Relaxed structures: WTiV2O8

Hydrostatic pressure was applied to WTiV2O8. The atoms and the lattice relaxed at each pressure.

WTiV2O8 (P2/m), at 2 GPa, spin-polarized, relaxed in PBE (VASP):
{"group": "P2/m", "cell": {"a": 4.677, "b": 2.898, "c": 9.354, "beta": 90.61}, "sites": [["O", "2m", 0.2845, 0, 0.1027], ["O", "2m", 0.3104, 0, 0.6003], ["O", "2n", 0.1876, 0.5, 0.3501], ["O", "2n", 0.2139, 0.5, 0.8508], ["Ti", "1h", 0.5, 0.5, 0.5], ["V", "2m", 0.0068, 0, 0.7396], ["W", "1e", 0.5, 0.5, 0]]}

WTiV2O8 (P2/m), at 4 GPa, spin-polarized, relaxed in PBE (VASP):
{"group": "P2/m", "cell": {"a": 4.662, "b": 2.889, "c": 9.322, "beta": 90.56}, "sites": [["O", "2m", 0.2835, 0, 0.1032], ["O", "2m", 0.31, 0, 0.6007], ["O", "2n", 0.1881, 0.5, 0.3504], ["O", "2n", 0.2135, 0.5, 0.8505], ["Ti", "1h", 0.5, 0.5, 0.5], ["V", "2m", 0.0065, 0, 0.7397], ["W", "1e", 0.5, 0.5, 0]]}

WTiV2O8 (P2/m), at 8 GPa, spin-polarized, relaxed in PBE (VASP):
{"group": "P2/m", "cell": {"a": 4.636, "b": 2.873, "c": 9.269, "beta": 90.52}, "sites": [["O", "2m", 0.2816, 0, 0.1039], ["O", "2m", 0.3097, 0, 0.6012], ["O", "2n", 0.1889, 0.5, 0.3511], ["O", "2n", 0.2131, 0.5, 0.8501], ["Ti", "1h", 0.5, 0.5, 0.5], ["V", "2m", 0.0062, 0, 0.7397], ["W", "1e", 0.5, 0.5, 0]]}
